Relaxed structures from a DFT study of P on O's site in LiTaO3 (R3c)

They can include metastable forms and reference structures, such as a clean host or a free molecule. Learned potentials proposed many of the starting structures, and made any amorphous part.

A periodic cell (Li16O47PTa16, charge -1), relaxed in r2SCAN:
80
Lattice="5.1374 -8.8982 0 -5.1374 -8.8982 0 -5.1374 -2.9661 -9.201" pbc="T T T"
Li -5.124 -11.867 -9.196
Li -7.678 -7.403 -9.165
Li -5.13 -3.005 -9.164
Li -2.564 -7.435 -9.118
Ta -5.142 -14.837 -8.484
Ta -7.679 -10.382 -8.501
Ta -2.531 -10.423 -8.471
Ta -5.118 -5.999 -8.502
O -1.529 -11.834 -7.691
O -4.162 -19.552 -7.567
O -1.913 -8.804 -7.587
O -4.409 -4.462 -7.624
O -4.128 -16.176 -7.531
O -1.641 -15.058 -7.538
O -6.769 -15.044 -7.511
O -4.483 -13.31 -7.53
O -6.675 -11.723 -7.54
O -4.171 -10.598 -7.486
O -7.042 -8.865 -7.502
O -4.115 -7.269 -7.517
Li -5.032 -17.875 -7.038
Li -2.555 -13.375 -6.895
Li -2.542 -4.497 -6.872
Li -5.092 -8.886 -6.846
Ta -2.587 -16.318 -6.184
Ta 0.063 -12.011 -6.245
Ta -5.164 -11.88 -6.2
Ta -2.495 -7.449 -6.133
O -0.996 -13.32 -5.261
P -1.064 -10.285 -5.317
O -3.547 -17.612 -5.182
O -3.223 -14.791 -5.227
O -6.146 -13.197 -5.221
O -3.542 -12.161 -5.222
O -5.748 -10.342 -5.198
O -3.643 -8.672 -5.204
O -6.076 -7.603 -5.197
O -3.214 -5.881 -5.239
O -3.447 -3.189 -5.239
O -0.915 -7.407 -5.109
Li 2.511 -10.404 -4.561
Li -5.101 -5.958 -4.589
Li -5.084 -14.756 -4.511
Li -3.113 -10.485 -4.464
Ta -2.538 -13.364 -3.9
Ta -5.193 -8.837 -3.865
Ta -2.563 -4.466 -3.889
Ta 0.008 -8.854 -3.814
O -1.663 -17.961 -2.889
O -1.557 -14.675 -2.899
O -4.196 -13.528 -2.926
O 0.916 -13.536 -2.927
O -1.962 -11.822 -2.91
O -4.139 -10.171 -2.912
O 1.03 -10.187 -2.883
O -4.474 -7.339 -2.916
O 0.718 -7.249 -2.913
O -1.573 -5.746 -2.883
O -1.936 -2.903 -2.94
O -1.573 -9.005 -2.724
Li 0.001 -11.816 -2.382
Li -2.557 -7.38 -2.232
Li 2.568 -7.395 -2.217
Li 0.001 -2.952 -2.245
Ta 0.009 -14.814 -1.58
Ta -2.557 -10.371 -1.573
Ta 2.577 -10.396 -1.567
Ta 0.053 -5.941 -1.59
O -0.902 -1.711 -0.66
O -0.979 -16.143 -0.624
O -0.641 -13.299 -0.614
O -3.557 -11.723 -0.643
O 1.58 -11.711 -0.606
O -0.917 -10.604 -0.598
O -3.216 -8.849 -0.614
O 1.921 -8.837 -0.628
O -0.968 -7.245 -0.609
O -3.476 -6.126 -0.61
O 1.669 -6.145 -0.597
O -0.638 -4.392 -0.647

A periodic cell (Li16O47PTa16, charge +1), relaxed in r2SCAN:
80
Lattice="5.1374 -8.8982 0 -5.1374 -8.8982 0 -5.1374 -2.9661 -9.201" pbc="T T T"
Li -2.568 -16.302 -9.157
Li -5.189 -11.898 -9.166
Ta -5.12 -14.837 -8.492
Ta -2.574 -10.566 -8.542
Ta -7.669 -10.37 -8.494
Ta -5.116 -6.02 -8.526
O -1.531 -11.897 -7.72
O -4.157 -19.556 -7.566
O -4.06 -16.137 -7.56
O -4.053 -7.307 -7.561
O -4.377 -4.453 -7.646
O -6.765 -15.171 -7.53
O -1.591 -15.032 -7.511
O -4.516 -13.316 -7.518
O -6.669 -11.719 -7.549
O -4.161 -10.606 -7.472
O -7.031 -8.859 -7.494
Li -4.825 -17.811 -7.021
O -1.666 -9.228 -7.038
Li -7.594 -13.392 -6.941
Li -2.59 -13.382 -6.857
Li -5.084 -8.909 -6.854
Ta 0.108 -12.082 -6.311
Ta -2.544 -16.293 -6.171
Ta -5.177 -11.862 -6.178
Ta -2.578 -7.36 -6.096
P -1.221 -10.153 -5.632
O -3.583 -17.582 -5.23
O -3.19 -14.764 -5.221
O -6.197 -13.201 -5.245
O -0.975 -13.215 -5.221
O -3.573 -12.163 -5.195
O -5.778 -10.33 -5.194
O -3.645 -8.671 -5.191
O -6.059 -7.58 -5.182
O -3.272 -5.849 -5.209
O -3.506 -3.148 -5.193
O -0.964 -7.43 -5.094
Li 2.497 -10.352 -4.62
Li -0.02 -14.817 -4.491
Li -5.094 -14.741 -4.546
Li -3.068 -10.51 -4.388
Ta -2.555 -13.342 -3.875
Ta -5.188 -8.84 -3.861
Ta -2.556 -4.452 -3.857
Ta -0.019 -8.813 -3.85
O -1.931 -11.758 -2.977
O 0.967 -10.218 -2.993
O -1.692 -17.96 -2.896
O -1.544 -14.654 -2.904
O -4.177 -13.529 -2.875
O 0.93 -13.54 -2.898
O -4.159 -10.173 -2.902
O -4.495 -7.349 -2.883
O 0.717 -7.274 -2.922
O -1.55 -5.731 -2.876
O -1.907 -2.896 -2.939
O -1.59 -9.024 -2.788
Li -2.531 -16.265 -2.292
Li -5.105 -11.841 -2.263
Li -0.015 -11.841 -2.304
Li -2.559 -7.381 -2.235
Ta 0.017 -14.809 -1.562
Ta 2.577 -10.426 -1.63
Ta -2.558 -10.349 -1.58
Ta 0.066 -5.949 -1.56
O -3.579 -11.712 -0.675
O 1.54 -11.707 -0.655
O -0.948 -1.731 -0.652
O -1.009 -16.118 -0.583
O -0.661 -13.302 -0.613
O -0.944 -10.61 -0.585
O 1.876 -8.872 -0.628
O -3.205 -8.828 -0.633
O -0.961 -7.257 -0.616
O -3.475 -6.117 -0.593
O -0.643 -4.411 -0.623
O 1.687 -6.124 -0.519
Li -2.572 -13.254 -0.051
Li -5.121 -8.924 -0.031

A periodic cell (Li16O47PTa16, charge +3), relaxed in r2SCAN:
80
Lattice="5.1374 -8.8982 0 -5.1374 -8.8982 0 -5.1374 -2.9661 -9.201" pbc="T T T"
Li -2.62 -16.305 -9.13
Li -5.22 -11.928 -9.131
Ta -2.746 -10.407 -8.741
Ta -5.109 -14.835 -8.491
Ta -7.648 -10.359 -8.505
Ta -5.151 -5.996 -8.51
O -4.066 -16.139 -7.552
O -4.397 -4.438 -7.594
O -4.168 -19.53 -7.548
O -6.754 -15.171 -7.514
O -1.604 -15.025 -7.468
O -4.521 -13.306 -7.518
O -6.691 -11.719 -7.541
O -4.21 -10.581 -7.52
O -7.034 -8.851 -7.493
O -4.075 -7.281 -7.544
O -1.67 -11.627 -7.347
O -1.753 -9.159 -7.237
Li -4.903 -17.771 -7.004
Li -7.517 -13.431 -6.973
Li -2.622 -13.378 -6.827
Li -5.113 -8.903 -6.82
Ta 0.279 -12.031 -6.274
Ta -2.557 -16.313 -6.178
Ta -5.174 -11.846 -6.179
P -1.641 -10.426 -6.155
Ta -2.61 -7.361 -6.121
O -3.662 -17.653 -5.263
O -3.183 -14.782 -5.212
O -6.182 -13.205 -5.243
O -0.943 -13.057 -5.195
O -3.583 -12.156 -5.173
O -5.778 -10.321 -5.201
O -3.656 -8.65 -5.19
O -0.956 -7.683 -5.153
O -6.1 -7.599 -5.159
O -3.234 -5.842 -5.211
O -3.401 -3.083 -5.129
Li -5.107 -14.754 -4.675
Li -2.563 -19.19 -4.584
Li -0.019 -14.813 -4.486
Li -2.962 -10.453 -4.304
Ta -2.545 -13.337 -3.884
Ta -5.177 -8.856 -3.853
Ta -2.542 -4.443 -3.858
Ta 0.071 -8.768 -3.785
O 0.996 -10.237 -2.968
O -1.696 -17.998 -2.903
O -1.517 -14.642 -2.932
O -4.192 -13.573 -2.886
O 0.963 -13.553 -2.892
O -1.963 -11.778 -2.94
O -4.161 -10.175 -2.886
O -1.604 -9.138 -2.947
O -4.506 -7.354 -2.879
O -1.538 -5.803 -2.922
O -1.853 -2.943 -2.87
O 0.749 -7.353 -2.833
Li -2.456 -16.266 -2.455
Li -0.021 -11.855 -2.304
Li -5.05 -11.827 -2.307
Li -2.595 -7.46 -2.295
Ta 0.02 -14.812 -1.556
Ta 2.597 -10.462 -1.628
Ta -2.555 -10.366 -1.571
Ta -0.057 -5.867 -1.603
O -3.169 -8.804 -0.662
O -1.04 -16.151 -0.603
O -0.659 -13.301 -0.614
O -3.613 -11.686 -0.65
O 1.549 -11.712 -0.643
O -0.944 -10.609 -0.585
O 1.86 -8.885 -0.616
O -0.948 -7.248 -0.616
O -3.481 -6.119 -0.587
O 1.65 -6.026 -0.564
O -0.697 -4.39 -0.605
O -0.967 -1.664 -0.554
Li -5.069 -8.87 -0.131
Li -2.553 -13.196 -0.042

A periodic cell (Li16O47PTa16, atomic moments summing to 0.6 μB), relaxed in r2SCAN:
80
Lattice="5.1374 -8.8982 0 -5.1374 -8.8982 0 -5.1374 -2.9661 -9.201" pbc="T T T"
Li -2.569 -16.305 -9.159
Li -5.135 -11.873 -9.192
Li -2.553 -7.415 -9.127
Ta -5.138 -14.832 -8.494
Ta -7.69 -10.38 -8.493
Ta -2.532 -10.437 -8.459
Ta -5.125 -6.009 -8.524
O -1.518 -11.835 -7.68
O -4.38 -4.453 -7.655
O -4.18 -19.53 -7.54
O -4.108 -16.16 -7.538
O -6.769 -15.078 -7.521
O -1.618 -15.041 -7.525
O -4.494 -13.31 -7.535
O -6.69 -11.726 -7.537
O -4.177 -10.61 -7.489
O -7.043 -8.864 -7.498
O -1.87 -8.894 -7.48
O -4.098 -7.276 -7.546
Li -5.015 -17.818 -7.038
Li -7.629 -13.415 -6.889
Li -2.577 -13.363 -6.882
Li -5.092 -8.9 -6.845
Ta 0.116 -12.084 -6.285
Ta -2.579 -16.316 -6.182
Ta -5.172 -11.88 -6.204
Ta -2.534 -7.427 -6.138
P -1.102 -10.315 -5.289
O -3.563 -17.606 -5.19
O -3.204 -14.782 -5.223
O -0.963 -13.274 -5.245
O -6.16 -13.209 -5.233
O -3.551 -12.181 -5.229
O -5.742 -10.344 -5.195
O -3.651 -8.671 -5.213
O -6.072 -7.594 -5.197
O -3.223 -5.869 -5.235
O -3.456 -3.18 -5.226
O -0.931 -7.496 -5.128
Li 2.525 -10.39 -4.571
Li -5.1 -14.772 -4.545
Li -3.187 -10.483 -4.503
Li -5.107 -5.95 -4.548
Ta -2.559 -13.356 -3.883
Ta -5.202 -8.826 -3.866
Ta -2.547 -4.466 -3.866
Ta 0.032 -8.821 -3.784
O -1.933 -11.787 -2.955
O -1.682 -17.969 -2.904
O -1.551 -14.663 -2.905
O -4.187 -13.51 -2.896
O 0.93 -13.542 -2.914
O -4.136 -10.158 -2.919
O 1 -10.216 -2.918
O -4.479 -7.339 -2.909
O 0.742 -7.238 -2.92
O -1.551 -5.757 -2.892
O -1.924 -2.902 -2.94
O -1.546 -8.992 -2.723
Li -5.13 -11.828 -2.267
Li -0.002 -11.847 -2.322
Li -2.561 -7.379 -2.233
Li 2.6 -7.38 -2.202
Ta 0.006 -14.813 -1.574
Ta -2.558 -10.367 -1.584
Ta 2.574 -10.396 -1.572
Ta 0.056 -5.935 -1.565
O -3.565 -11.718 -0.669
O -0.915 -1.709 -0.658
O -0.998 -16.144 -0.631
O -0.649 -13.3 -0.615
O 1.571 -11.715 -0.62
O -0.924 -10.608 -0.6
O -3.211 -8.843 -0.618
O 1.913 -8.846 -0.634
O -0.967 -7.236 -0.601
O -3.483 -6.128 -0.6
O 1.669 -6.131 -0.57
O -0.657 -4.39 -0.644
Li 0.001 -0.022 -0.005

A periodic cell (Li16O47PTa16, charge +2, atomic moments summing to 0.6 μB), relaxed in r2SCAN:
80
Lattice="5.1374 -8.8982 0 -5.1374 -8.8982 0 -5.1374 -2.9661 -9.201" pbc="T T T"
Li -2.599 -16.299 -9.156
Li -5.219 -11.904 -9.161
Ta -2.606 -10.603 -8.575
Ta -5.12 -14.816 -8.477
Ta -7.657 -10.382 -8.486
Ta -5.141 -6.051 -8.509
Li -5 -17.821 -7.986
O -1.544 -11.892 -7.679
O -4.325 -4.492 -7.661
O -4.174 -19.577 -7.575
O -4.082 -16.155 -7.552
O -6.759 -15.164 -7.485
O -1.592 -15.051 -7.48
O -4.511 -13.313 -7.483
O -6.652 -11.715 -7.536
O -4.159 -10.584 -7.455
O -7.049 -8.874 -7.465
O -4.053 -7.317 -7.537
Li -7.544 -13.388 -7.004
O -1.606 -9.227 -7.038
Li -2.589 -13.411 -6.85
Li -5.095 -8.895 -6.849
Ta 0.138 -12.161 -6.356
Ta -2.605 -16.337 -6.157
Ta -5.154 -11.839 -6.161
Ta -2.59 -7.32 -6.06
P -1.028 -10.052 -5.742
O -3.199 -14.756 -5.223
O -6.188 -13.178 -5.222
O -0.99 -13.189 -5.234
O -3.522 -12.076 -5.185
O -5.801 -10.327 -5.18
O -3.602 -8.705 -5.177
O -6.085 -7.608 -5.173
O -3.31 -5.838 -5.178
O -3.524 -3.142 -5.191
O -3.599 -17.594 -5.148
O -1.003 -7.413 -5.023
Li -5.102 -14.722 -4.569
Li 2.482 -10.354 -4.634
Li -0.072 -14.836 -4.527
Li -2.92 -10.415 -4.315
Ta -2.582 -13.323 -3.883
Ta -5.192 -8.859 -3.867
Ta -2.547 -4.443 -3.85
Ta -0.008 -8.762 -3.791
O -1.921 -11.758 -2.971
O 0.962 -10.196 -2.955
O -1.551 -14.639 -2.913
O -4.194 -13.525 -2.874
O 0.93 -13.51 -2.87
O -4.158 -10.184 -2.895
O -4.499 -7.351 -2.879
O 0.735 -7.265 -2.876
O -1.562 -5.724 -2.862
O -1.91 -2.891 -2.925
O -1.667 -17.959 -2.849
O -1.621 -9.073 -2.835
Li -2.519 -16.257 -2.333
Li -5.106 -11.833 -2.268
Li -0.014 -11.805 -2.322
Li -2.564 -7.417 -2.254
Ta 0.012 -14.793 -1.621
Ta -2.585 -10.383 -1.556
Ta 2.58 -10.439 -1.623
Ta 0.052 -5.927 -1.535
O -3.595 -11.746 -0.679
O 1.531 -11.703 -0.634
O -0.961 -10.624 -0.563
O 1.85 -8.885 -0.617
O -3.193 -8.837 -0.632
O -0.982 -7.253 -0.623
O -0.679 -4.414 -0.603
O -0.956 -1.736 -0.619
O -1.01 -16.08 -0.533
O -0.655 -13.352 -0.532
O -3.544 -6.119 -0.52
O 1.664 -6.118 -0.496
Li -5.117 -8.913 -0.091
Li -2.575 -13.278 -0.034

A periodic cell (Li16O47PTa16, charge +5), relaxed in r2SCAN:
80
Lattice="5.1374 -8.8982 0 -5.1374 -8.8982 0 -5.1374 -2.9661 -9.201" pbc="T T T"
Li -7.682 -16.198 -9.175
Li -5.265 -11.921 -9.173
Li -2.615 -16.319 -9.122
Ta -2.552 -10.399 -8.99
Ta -5.066 -14.838 -8.465
Ta -5.179 -6.039 -8.511
Ta -7.712 -10.327 -8.449
O -4.063 -16.15 -7.501
O -6.734 -15.158 -7.464
O -4.497 -13.306 -7.458
O -6.575 -11.631 -7.521
O -7.022 -8.838 -7.461
O -4.1 -7.284 -7.492
O -4.312 -4.513 -7.489
O -4.178 -19.464 -7.35
O -1.595 -15.01 -7.419
O -1.622 -11.562 -7.337
O -1.885 -9.128 -7.312
O -3.792 -10.549 -7.178
Li -7.48 -13.378 -7.149
Li -5.048 -17.697 -6.937
Li -2.593 -13.398 -6.802
Li -5.111 -8.895 -6.824
Ta 0.222 -12.117 -6.35
P -2.34 -10.41 -6.383
Ta -2.562 -16.32 -6.161
Ta -5.19 -11.916 -6.11
Ta -2.603 -7.316 -6.123
O -3.644 -17.631 -5.182
O -6.171 -13.244 -5.205
O -0.98 -13.057 -5.206
O -5.769 -10.35 -5.175
O -3.586 -8.733 -5.191
O -0.952 -7.737 -5.164
O -3.164 -14.799 -5.137
O -3.523 -12.093 -5.138
O -6.115 -7.622 -5.087
O -3.26 -5.883 -5.13
O -3.478 -3.146 -5.141
Li -5.097 -14.81 -4.678
Li -2.599 -19.231 -4.633
Li -0.07 -14.813 -4.539
Li -2.687 -10.33 -4.106
Ta -5.122 -8.893 -3.873
Ta -2.554 -4.441 -3.858
Ta -2.558 -13.305 -3.838
Ta 0.059 -8.748 -3.746
Li -2.429 -16.265 -3.116
O 1.014 -10.225 -2.954
O -1.493 -14.617 -2.916
O -4.194 -13.546 -2.85
O 0.955 -13.508 -2.86
O -1.925 -11.768 -2.876
O -1.597 -9.15 -2.888
O -1.552 -5.8 -2.899
O -1.866 -2.949 -2.867
O -1.614 -18.013 -2.828
O -4.126 -10.159 -2.798
O -4.487 -7.384 -2.845
O 0.755 -7.33 -2.815
Li -5.052 -11.831 -2.321
Li -0.01 -11.804 -2.311
Li -2.577 -7.47 -2.255
Ta 0.076 -14.737 -1.613
Ta 2.59 -10.47 -1.633
Ta -0.082 -5.883 -1.593
Ta -2.539 -10.401 -1.483
Li -5.055 -8.96 -0.875
O -0.919 -16.214 -0.641
O -3.599 -11.707 -0.581
O 1.553 -11.728 -0.617
O 1.806 -8.914 -0.575
O -3.148 -8.837 -0.55
O -0.961 -7.22 -0.563
O -3.478 -6.133 -0.553
O -0.711 -4.399 -0.572
O -0.65 -13.347 -0.539
O -0.926 -10.616 -0.509
O 1.642 -6.026 -0.539
O -0.971 -1.68 -0.526

A periodic cell (Li16O47PTa16, charge +4, atomic moments summing to 0.6 μB), relaxed in r2SCAN:
80
Lattice="5.1374 -8.8982 0 -5.1374 -8.8982 0 -5.1374 -2.9661 -9.201" pbc="T T T"
Li -2.628 -16.312 -9.114
Li -5.235 -11.927 -9.112
Ta -2.776 -10.403 -8.833
Ta -5.091 -14.832 -8.478
Ta -7.653 -10.361 -8.479
Ta -5.154 -6.036 -8.506
O -4.191 -19.536 -7.48
O -4.042 -16.125 -7.534
O -6.735 -15.195 -7.483
O -4.511 -13.311 -7.486
O -6.671 -11.703 -7.516
O -4.174 -10.586 -7.516
O -7.044 -8.853 -7.471
O -4.077 -7.299 -7.518
O -4.329 -4.495 -7.526
O -1.585 -15.026 -7.444
O -1.664 -11.612 -7.347
O -1.79 -9.18 -7.241
Li -4.912 -17.743 -7.134
Li -7.456 -13.43 -6.993
Li -2.615 -13.412 -6.822
Li -5.112 -8.916 -6.824
Ta 0.304 -12.102 -6.28
Ta -2.548 -16.32 -6.153
Ta -5.144 -11.835 -6.164
P -1.7 -10.431 -6.249
Ta -2.612 -7.344 -6.096
O -3.654 -17.642 -5.231
O -3.169 -14.763 -5.205
O -6.149 -13.192 -5.217
O -0.932 -13.066 -5.194
O -3.499 -12.064 -5.184
O -5.774 -10.319 -5.196
O -3.594 -8.717 -5.175
O -3.24 -5.849 -5.177
O -0.959 -7.695 -5.142
O -6.079 -7.608 -5.143
O -3.397 -3.107 -5.126
Li -5.098 -14.777 -4.734
Li -2.562 -19.189 -4.588
Li -0.034 -14.822 -4.473
Li -2.845 -10.404 -4.2
Ta -2.554 -13.322 -3.87
Ta -5.151 -8.877 -3.851
Ta 0.076 -8.767 -3.77
Ta -2.526 -4.443 -3.844
O 1.013 -10.241 -2.973
O -1.664 -18.017 -2.885
O -1.51 -14.62 -2.931
O -4.202 -13.559 -2.892
O 0.98 -13.55 -2.868
O -1.948 -11.778 -2.911
O -4.144 -10.178 -2.855
O -1.604 -9.161 -2.937
O -4.507 -7.361 -2.865
O -1.55 -5.824 -2.915
O -1.837 -2.954 -2.851
O 0.751 -7.35 -2.816
Li -2.437 -16.269 -2.589
Li -5.032 -11.827 -2.302
Li -0.007 -11.846 -2.308
Li -2.597 -7.484 -2.294
Ta 0.028 -14.796 -1.56
Ta 2.611 -10.475 -1.626
Ta -0.079 -5.871 -1.617
Ta -2.551 -10.378 -1.532
O -1.051 -16.148 -0.597
O -0.651 -13.311 -0.583
O -3.613 -11.697 -0.627
O 1.551 -11.714 -0.633
O 1.821 -8.898 -0.64
O -3.167 -8.812 -0.624
O -0.96 -7.232 -0.591
O 1.637 -5.998 -0.578
O -0.705 -4.394 -0.594
O -0.943 -10.606 -0.544
O -3.505 -6.131 -0.543
O -0.969 -1.659 -0.514
Li -5.088 -8.861 -0.255
Li -2.537 -13.197 -0.033

A periodic cell (Li16O47PTa16, charge +7), relaxed in r2SCAN:
80
Lattice="5.1374 -8.8982 0 -5.1374 -8.8982 0 -5.1374 -2.9661 -9.201" pbc="T T T"
Li -2.596 -16.364 -9.128
Ta -2.575 -10.353 -9.114
Ta -5.028 -14.827 -8.499
Ta -5.238 -5.976 -8.465
Ta -7.668 -10.372 -8.449
Li -5.009 -17.794 -7.906
Li -7.679 -13.25 -7.876
O -4.117 -16.165 -7.481
O -6.773 -14.938 -7.502
O -6.562 -11.661 -7.484
O -1.79 -8.927 -7.509
O -7.051 -8.849 -7.478
O -4.511 -4.393 -7.476
O -4.22 -19.534 -7.438
O -1.659 -15.045 -7.42
O -4.459 -13.314 -7.449
O -4.112 -7.221 -7.427
O -3.018 -10.951 -7.221
Li -5.254 -8.739 -6.75
Li -2.627 -13.492 -6.67
P -2.283 -9.857 -6.387
Ta -2.62 -16.392 -6.174
Ta 0.245 -12.002 -6.161
Ta -2.537 -7.037 -6.205
Ta -5.207 -12.063 -6.06
O -1.141 -10.43 -5.547
O -3.253 -9.041 -5.521
O -1.033 -13.106 -5.254
O -5.617 -10.343 -5.267
O -6.046 -7.723 -5.19
O -3.618 -17.653 -5.124
O -3.151 -14.875 -5.101
O -6.155 -13.308 -5.095
O -3.558 -12.156 -5.06
O -1.035 -7.594 -5.139
O -3.349 -5.812 -5.095
O -3.439 -3.092 -5.065
Li -0.141 -14.869 -4.696
Li -2.548 -19.216 -4.63
Li -5.063 -14.872 -4.549
Li -2.721 -10.629 -4.115
Ta -2.576 -13.383 -3.825
Ta -5.214 -8.95 -3.827
Ta -0.034 -8.802 -3.835
Ta -2.573 -4.452 -3.793
Li -2.6 -16.3 -3.245
O -1.661 -18.007 -2.886
O -1.528 -14.727 -2.889
O -4.228 -13.612 -2.856
O -4.136 -10.22 -2.857
O 0.975 -10.21 -2.921
O -1.665 -9.2 -2.919
O -4.451 -7.419 -2.931
O 0.606 -7.369 -2.861
O -1.864 -2.927 -2.864
O 0.918 -13.472 -2.821
O -1.927 -11.875 -2.833
O -1.656 -5.816 -2.82
Li -5.068 -11.873 -2.283
Li -0.041 -11.794 -2.29
Li -2.587 -7.528 -2.279
Ta 0.075 -14.786 -1.681
Ta 2.542 -10.483 -1.639
Ta -0.141 -5.875 -1.592
Ta -2.561 -10.433 -1.55
O -0.869 -16.284 -0.582
O 1.556 -11.753 -0.619
O 1.772 -8.884 -0.634
O 1.613 -5.97 -0.568
O -0.707 -4.381 -0.563
O -0.609 -13.447 -0.469
O -3.628 -11.657 -0.533
O -0.932 -10.673 -0.548
O -3.092 -8.919 -0.49
O -0.951 -7.246 -0.535
O -3.529 -6.205 -0.527
O -1.035 -1.647 -0.501
Li -4.993 -9.016 -0.411
Li -2.553 -13.205 -0.077
Li -0.153 -8.976 -0.111

A periodic cell (Li16O47PTa16, charge +6, atomic moments summing to 0.5 μB), relaxed in r2SCAN:
80
Lattice="5.1374 -8.8982 0 -5.1374 -8.8982 0 -5.1374 -2.9661 -9.201" pbc="T T T"
Li -7.688 -16.29 -9.189
Li -2.628 -16.295 -9.194
Li -5.134 -11.858 -9.188
Ta -2.644 -10.351 -8.504
Ta -7.647 -10.317 -8.53
Ta -5.128 -6.044 -8.539
Ta -5.142 -14.801 -8.377
O -4.312 -4.459 -7.567
O -4.243 -19.369 -7.49
O -1.554 -15.013 -7.454
O -1.647 -11.752 -7.46
O -6.749 -11.629 -7.472
O -4.258 -10.577 -7.502
O -1.957 -8.908 -7.462
O -7.047 -8.805 -7.516
O -4.1 -7.279 -7.518
O -4.109 -16.09 -7.414
O -6.734 -15.068 -7.364
O -4.541 -13.299 -7.373
Li -5.17 -17.668 -7.134
Li -7.546 -13.364 -7.006
Li -2.643 -13.416 -6.996
Li -5.137 -8.877 -6.861
Ta 0.055 -11.94 -6.68
Ta -2.516 -16.374 -6.182
Ta -5.13 -11.746 -6.168
Ta -2.652 -7.448 -6.155
Li -5.153 -14.811 -5.398
O -3.578 -17.646 -5.156
O -3.138 -14.727 -5.238
O -6.24 -13.122 -5.229
O -5.822 -10.291 -5.166
O -3.617 -8.75 -5.172
O -0.927 -7.745 -5.209
O -6.055 -7.61 -5.167
O -0.815 -12.997 -5.073
O -3.538 -12.025 -5.109
O 1.367 -11.974 -5.069
O -3.228 -5.908 -5.128
Li 2.567 -10.376 -4.584
Li -5.142 -5.993 -4.555
Li -2.745 -10.328 -4.453
P 0.003 -11.936 -3.985
Ta -2.683 -13.419 -3.917
Ta -5.176 -8.874 -3.852
Ta 0.018 -8.73 -3.865
Ta -2.446 -4.493 -3.907
O 0.682 -10.582 -3.178
O 0.715 -13.137 -3.078
O -1.482 -11.841 -3.121
O -1.625 -9.151 -2.96
O -1.685 -18.037 -2.864
O -1.584 -14.618 -2.895
O -4.096 -10.177 -2.881
O -4.554 -7.307 -2.882
O -1.975 -2.922 -2.893
O -4.209 -13.511 -2.838
O 0.695 -7.392 -2.815
O -1.607 -5.774 -2.848
Li -5.095 -11.806 -2.342
Li -2.632 -7.406 -2.333
Li 2.605 -7.434 -2.258
Li -0.006 -11.812 -1.694
Ta -0.004 -5.906 -1.566
Ta -0.092 -14.812 -1.532
Ta 2.641 -10.43 -1.509
Ta -2.542 -10.312 -1.542
Li -5.123 -8.86 -0.768
O -3.545 -11.709 -0.676
O -1.03 -16.126 -0.594
O 1.911 -8.871 -0.626
O -3.195 -8.833 -0.61
O -1.003 -7.241 -0.596
O -3.528 -6.102 -0.634
O 1.621 -6.124 -0.569
O -0.686 -4.401 -0.593
O -0.903 -1.673 -0.57
O -0.636 -13.272 -0.535
O 1.545 -11.669 -0.547
O -0.934 -10.58 -0.533

A periodic cell (Li16O47PTa16, charge +4, atomic moments summing to 0.6 μB), relaxed in r2SCAN:
80
Lattice="5.1374 -8.8982 0 -5.1374 -8.8982 0 -5.1374 -2.9661 -9.201" pbc="T T T"
Li -5.148 -11.858 -9.168
Li -2.527 -7.417 -9.089
Ta -2.606 -10.339 -8.584
Ta -5.117 -14.804 -8.462
Ta -5.192 -6.032 -8.514
Ta -7.714 -10.321 -8.446
O -4.079 -16.13 -7.528
O -6.743 -15.069 -7.459
O -4.508 -13.269 -7.519
O -6.727 -11.683 -7.515
O -4.185 -10.576 -7.461
O -1.972 -8.865 -7.46
O -7.008 -8.814 -7.502
O -4.143 -7.223 -7.468
O -4.404 -4.447 -7.509
O -4.205 -19.421 -7.407
O -1.633 -14.943 -7.424
O -1.558 -11.543 -7.378
Li -5.164 -17.714 -7.214
Li -2.609 -13.22 -6.962
Li -7.6 -13.402 -6.851
Li -5.096 -8.889 -6.83
Ta 0.099 -12.047 -6.363
Ta -2.479 -16.294 -6.243
Ta -5.218 -11.862 -6.191
Ta -2.563 -7.396 -6.153
Li -2.929 -10.375 -5.991
O -3.492 -17.682 -5.223
O -3.288 -14.838 -5.171
O -6.2 -13.177 -5.224
O -1.033 -13.096 -5.215
O -3.539 -12.104 -5.231
O -5.751 -10.333 -5.168
O -3.604 -8.726 -5.232
O -6.074 -7.6 -5.167
O -3.197 -5.874 -5.181
O -3.545 -3.124 -5.16
O -0.905 -7.747 -5.148
Li -7.64 -10.419 -4.56
Li -0.137 -5.888 -4.622
Li 0.013 -14.817 -4.53
P -1.655 -10.453 -4.058
Ta -2.664 -13.471 -3.999
Ta 0.321 -8.713 -3.889
Ta -2.598 -4.412 -3.87
Ta -5.101 -8.886 -3.846
O -1.813 -11.669 -3.038
O -1.605 -9.235 -3
O -1.609 -17.991 -2.872
O -1.557 -14.596 -2.928
O -4.188 -13.481 -2.854
O 0.927 -13.525 -2.875
O 1.019 -10.174 -2.89
O -4.483 -7.341 -2.895
O -1.52 -5.74 -2.927
O -1.92 -2.893 -2.901
O -4.094 -10.179 -2.809
O 0.779 -7.276 -2.842
Li -5.132 -11.809 -2.577
Li -2.43 -16.272 -2.268
Li -2.596 -7.292 -2.251
Li 0.111 -11.828 -2.158
Ta -0.007 -14.77 -1.59
Ta 2.609 -10.381 -1.562
Ta -0.04 -5.879 -1.554
Ta -2.677 -10.371 -1.377
O -1.041 -16.111 -0.641
O -0.645 -13.273 -0.593
O 1.554 -11.678 -0.617
O -0.958 -10.57 -0.589
O 1.934 -8.844 -0.583
O -1.041 -7.24 -0.639
O -3.519 -6.145 -0.577
O 1.602 -6.066 -0.555
O -3.559 -11.769 -0.544
O -3.268 -8.832 -0.528
O -0.742 -4.403 -0.546
O -0.913 -1.664 -0.536
Li -0.061 -17.729 -0.229
Li 2.45 -13.335 -0.038
